Relaxed structures: MgLa2PtO6

In MgLa2PtO6, one Mg atom in 4 was replaced by Ca or Cu. All runs used one cell of 40 atoms, in which the atoms and the lattice relaxed.

MgLa2PtO6 (P21/c), relaxed in r2SCAN+D3(BJ):
{"group": "P2_1/c", "cell": {"a": 5.575, "b": 5.612, "c": 9.658, "beta": 125.22}, "sites": [["La", "4e", 0.2412, 0.5399, 0.2498], ["Mg", "2a", 0, 0, 0], ["O", "4e", 0.1689, 0.7096, 0.9562], ["O", "4e", 0.2475, 0.2131, 0.9561], ["O", "4e", 0.3331, 0.5171, 0.7516], ["Pt", "2d", 0.5, 0, 0.5]]}

Ca substituting for Mg in MgLa2PtO6 (P21/c), 1 in 4, relaxed in HSE06:
{"group": "P-1", "cell": {"a": 8.008, "b": 8.011, "c": 9.709, "alpha": 113.53, "beta": 113.63, "gamma": 91.46}, "sites": [["Ca", "1a", 0, 0, 0], ["La", "2i", 0.145, 0.5912, 0.7478], ["La", "2i", 0.1597, 0.1101, 0.7509], ["La", "2i", 0.3476, 0.401, 0.2553], ["La", "2i", 0.3595, 0.9047, 0.2522], ["Mg", "1e", 0.5, 0.5, 0], ["Mg", "2i", 0.2486, 0.7506, 0.501], ["O", "2i", 0.0214, 0.7107, 0.9456], ["O", "2i", 0.0287, 0.2343, 0.5502], ["O", "2i", 0.1006, 0.0687, 0.268], ["O", "2i", 0.1782, 0.6563, 0.2462], ["O", "2i", 0.1866, 0.4708, 0.4563], ["O", "2i", 0.2217, 0.4308, 0.9558], ["O", "2i", 0.2948, 0.0798, 0.0587], ["O", "2i", 0.3155, 0.8482, 0.755], ["O", "2i", 0.3175, 0.031, 0.5529], ["O", "2i", 0.4068, 0.4312, 0.7507], ["O", "2i", 0.4754, 0.2687, 0.4579], ["O", "2i", 0.4762, 0.7773, 0.0462], ["Pt", "1c", 0, 0.5, 0], ["Pt", "1d", 0.5, 0, 0], ["Pt", "2i", 0.2528, 0.2509, 0.5057]]}

Ca substituting for Mg in MgLa2PtO6 (P21/c), 1 in 4, relaxed in PBEsol:
{"group": "P-1", "cell": {"a": 7.987, "b": 7.989, "c": 9.675, "alpha": 113.47, "beta": 113.63, "gamma": 91.54}, "sites": [["Ca", "1a", 0, 0, 0], ["La", "2i", 0.1453, 0.5906, 0.7478], ["La", "2i", 0.1604, 0.1096, 0.7508], ["La", "2i", 0.3465, 0.4009, 0.2553], ["La", "2i", 0.3586, 0.9053, 0.2518], ["Mg", "1e", 0.5, 0.5, 0], ["Mg", "2i", 0.2489, 0.7505, 0.5011], ["O", "2i", 0.0218, 0.7121, 0.9458], ["O", "2i", 0.0273, 0.2336, 0.5501], ["O", "2i", 0.0992, 0.0689, 0.2668], ["O", "2i", 0.1785, 0.6573, 0.2474], ["O", "2i", 0.1856, 0.4716, 0.4559], ["O", "2i", 0.2223, 0.4303, 0.955], ["O", "2i", 0.2937, 0.0802, 0.0586], ["O", "2i", 0.3156, 0.8468, 0.7538], ["O", "2i", 0.3185, 0.0301, 0.553], ["O", "2i", 0.4084, 0.432, 0.7518], ["O", "2i", 0.4759, 0.776, 0.0465], ["O", "2i", 0.4764, 0.2692, 0.4574], ["Pt", "1c", 0, 0.5, 0], ["Pt", "1d", 0.5, 0, 0], ["Pt", "2i", 0.253, 0.2511, 0.5059]]}

Ca substituting for Mg in MgLa2PtO6 (P21/c), 1 in 4, relaxed in r2SCAN:
{"group": "P-1", "cell": {"a": 8.023, "b": 8.025, "c": 9.746, "alpha": 113.6, "beta": 113.79, "gamma": 91.13}, "sites": [["Ca", "1a", 0, 0, 0], ["La", "2i", 0.1441, 0.5933, 0.7476], ["La", "2i", 0.1575, 0.1109, 0.7508], ["La", "2i", 0.3495, 0.4, 0.2553], ["La", "2i", 0.3603, 0.9024, 0.2521], ["Mg", "1e", 0.5, 0.5, 0], ["Mg", "2i", 0.2488, 0.7507, 0.501], ["O", "2i", 0.0215, 0.7118, 0.9464], ["O", "2i", 0.0269, 0.235, 0.5491], ["O", "2i", 0.0997, 0.0712, 0.267], ["O", "2i", 0.1762, 0.6574, 0.2476], ["O", "2i", 0.1886, 0.4734, 0.4577], ["O", "2i", 0.2241, 0.4321, 0.9571], ["O", "2i", 0.2927, 0.0789, 0.057], ["O", "2i", 0.3157, 0.0286, 0.5515], ["O", "2i", 0.3175, 0.8474, 0.7536], ["O", "2i", 0.4079, 0.4294, 0.752], ["O", "2i", 0.476, 0.7754, 0.045], ["O", "2i", 0.477, 0.2677, 0.4586], ["Pt", "1c", 0, 0.5, 0], ["Pt", "1d", 0.5, 0, 0], ["Pt", "2i", 0.2529, 0.251, 0.5058]]}

Ca substituting for Mg in MgLa2PtO6 (P21/c), 1 in 4, relaxed in r2SCAN+D3(BJ):
{"group": "P-1", "cell": {"a": 7.992, "b": 7.994, "c": 9.72, "alpha": 113.64, "beta": 113.87, "gamma": 90.97}, "sites": [["Ca", "1a", 0, 0, 0], ["La", "2i", 0.1438, 0.5942, 0.7473], ["La", "2i", 0.1566, 0.1114, 0.7509], ["La", "2i", 0.3501, 0.3997, 0.2554], ["La", "2i", 0.3607, 0.9016, 0.2521], ["Mg", "1e", 0.5, 0.5, 0], ["Mg", "2i", 0.2488, 0.7507, 0.501], ["O", "2i", 0.021, 0.7119, 0.9463], ["O", "2i", 0.0264, 0.2354, 0.5486], ["O", "2i", 0.0992, 0.0722, 0.2666], ["O", "2i", 0.175, 0.6582, 0.2479], ["O", "2i", 0.1895, 0.4744, 0.4583], ["O", "2i", 0.2249, 0.4329, 0.9578], ["O", "2i", 0.292, 0.0786, 0.0565], ["O", "2i", 0.3147, 0.0278, 0.5508], ["O", "2i", 0.3185, 0.8472, 0.7531], ["O", "2i", 0.4085, 0.4284, 0.7523], ["O", "2i", 0.4759, 0.7748, 0.0444], ["O", "2i", 0.4775, 0.2671, 0.4589], ["Pt", "1c", 0, 0.5, 0], ["Pt", "1d", 0.5, 0, 0], ["Pt", "2i", 0.2529, 0.2511, 0.5058]]}

Cu substituting for Mg in MgLa2PtO6 (P21/c), 1 in 4, spin-polarized, relaxed in HSE06:
{"group": "P-1", "cell": {"a": 7.885, "b": 7.899, "c": 9.696, "alpha": 113.56, "beta": 113.4, "gamma": 90.9}, "sites": [["Cu", "1a", 0, 0, 0], ["La", "2i", 0.0953, 0.1399, 0.7478], ["La", "2i", 0.1064, 0.6538, 0.7503], ["La", "2i", 0.3926, 0.8476, 0.2505], ["La", "2i", 0.4036, 0.359, 0.2502], ["Mg", "1e", 0.5, 0.5, 0], ["Mg", "2i", 0.2503, 0.75, 0.5002], ["O", "2i", 0.019, 0.8128, 0.5432], ["O", "2i", 0.0644, 0.7725, 0.0462], ["O", "2i", 0.0707, 0.5926, 0.2456], ["O", "2i", 0.1651, 0.1873, 0.2634], ["O", "2i", 0.228, 0.0179, 0.9529], ["O", "2i", 0.2335, 0.5214, 0.5498], ["O", "2i", 0.2696, 0.4831, 0.0476], ["O", "2i", 0.2698, 0.9824, 0.456], ["O", "2i", 0.3425, 0.3198, 0.7499], ["O", "2i", 0.4277, 0.9096, 0.7545], ["O", "2i", 0.4348, 0.7297, 0.953], ["O", "2i", 0.4778, 0.6854, 0.4516], ["Pt", "1c", 0, 0.5, 0], ["Pt", "1d", 0.5, 0, 0], ["Pt", "2i", 0.2523, 0.2525, 0.5046]]}

Cu substituting for Mg in MgLa2PtO6 (P21/c), 1 in 4, spin-polarized, relaxed in PBEsol:
{"group": "P-1", "cell": {"a": 7.905, "b": 7.912, "c": 9.628, "alpha": 113.86, "beta": 113.58, "gamma": 91.09}, "sites": [["Cu", "1a", 0, 0, 0], ["La", "2i", 0.0939, 0.1433, 0.7498], ["La", "2i", 0.1065, 0.6572, 0.7523], ["La", "2i", 0.3947, 0.8472, 0.2505], ["La", "2i", 0.4049, 0.3579, 0.2498], ["Mg", "1e", 0.5, 0.5, 0], ["Mg", "2i", 0.2497, 0.7488, 0.4999], ["O", "2i", 0.0212, 0.8154, 0.5458], ["O", "2i", 0.0676, 0.7735, 0.0473], ["O", "2i", 0.0711, 0.5911, 0.2479], ["O", "2i", 0.1613, 0.1829, 0.254], ["O", "2i", 0.2281, 0.0199, 0.9526], ["O", "2i", 0.2311, 0.5195, 0.5477], ["O", "2i", 0.2696, 0.4813, 0.0466], ["O", "2i", 0.2696, 0.98, 0.454], ["O", "2i", 0.3419, 0.3204, 0.7489], ["O", "2i", 0.4279, 0.9073, 0.7519], ["O", "2i", 0.4354, 0.7292, 0.9546], ["O", "2i", 0.4788, 0.6858, 0.4538], ["Pt", "1c", 0, 0.5, 0], ["Pt", "1d", 0.5, 0, 0], ["Pt", "2i", 0.25, 0.2496, 0.5006]]}

Cu substituting for Mg in MgLa2PtO6 (P21/c), 1 in 4, spin-polarized, relaxed in r2SCAN:
{"group": "P-1", "cell": {"a": 7.902, "b": 7.914, "c": 9.719, "alpha": 113.7, "beta": 113.49, "gamma": 90.55}, "sites": [["Cu", "1a", 0, 0, 0], ["La", "2i", 0.0973, 0.1394, 0.7479], ["La", "2i", 0.1073, 0.6523, 0.7504], ["La", "2i", 0.3921, 0.8503, 0.2507], ["La", "2i", 0.4011, 0.3601, 0.2504], ["Mg", "1e", 0.5, 0.5, 0], ["Mg", "2i", 0.2501, 0.7497, 0.5001], ["O", "2i", 0.0196, 0.8119, 0.5424], ["O", "2i", 0.0631, 0.7737, 0.0456], ["O", "2i", 0.0741, 0.5924, 0.247], ["O", "2i", 0.164, 0.1814, 0.2602], ["O", "2i", 0.2267, 0.0168, 0.9534], ["O", "2i", 0.2332, 0.5216, 0.5475], ["O", "2i", 0.2699, 0.9812, 0.4574], ["O", "2i", 0.2705, 0.4838, 0.0466], ["O", "2i", 0.3427, 0.3229, 0.7514], ["O", "2i", 0.4242, 0.909, 0.753], ["O", "2i", 0.4364, 0.7289, 0.9535], ["O", "2i", 0.4777, 0.6868, 0.4534], ["Pt", "1c", 0, 0.5, 0], ["Pt", "1d", 0.5, 0, 0], ["Pt", "2i", 0.252, 0.252, 0.504]]}

Cu substituting for Mg in MgLa2PtO6 (P21/c), 1 in 4, spin-polarized, relaxed in r2SCAN+D3(BJ):
{"group": "P-1", "cell": {"a": 7.874, "b": 7.884, "c": 9.686, "alpha": 113.76, "beta": 113.54, "gamma": 90.4}, "sites": [["Cu", "1a", 0, 0, 0], ["La", "2i", 0.0983, 0.1392, 0.748], ["La", "2i", 0.1076, 0.6514, 0.7503], ["La", "2i", 0.3917, 0.8512, 0.2507], ["La", "2i", 0.4004, 0.3604, 0.2505], ["Mg", "1e", 0.5, 0.5, 0], ["Mg", "2i", 0.2501, 0.7497, 0.5001], ["O", "2i", 0.0195, 0.8113, 0.5419], ["O", "2i", 0.0626, 0.7737, 0.0451], ["O", "2i", 0.0756, 0.5922, 0.2475], ["O", "2i", 0.164, 0.1796, 0.2594], ["O", "2i", 0.2267, 0.0171, 0.9543], ["O", "2i", 0.2331, 0.5216, 0.5466], ["O", "2i", 0.2698, 0.981, 0.458], ["O", "2i", 0.2706, 0.4838, 0.0459], ["O", "2i", 0.3426, 0.3245, 0.7516], ["O", "2i", 0.4226, 0.9091, 0.7526], ["O", "2i", 0.4369, 0.7289, 0.9541], ["O", "2i", 0.4778, 0.6875, 0.4541], ["Pt", "1c", 0, 0.5, 0], ["Pt", "1d", 0.5, 0, 0], ["Pt", "2i", 0.252, 0.2518, 0.5038]]}
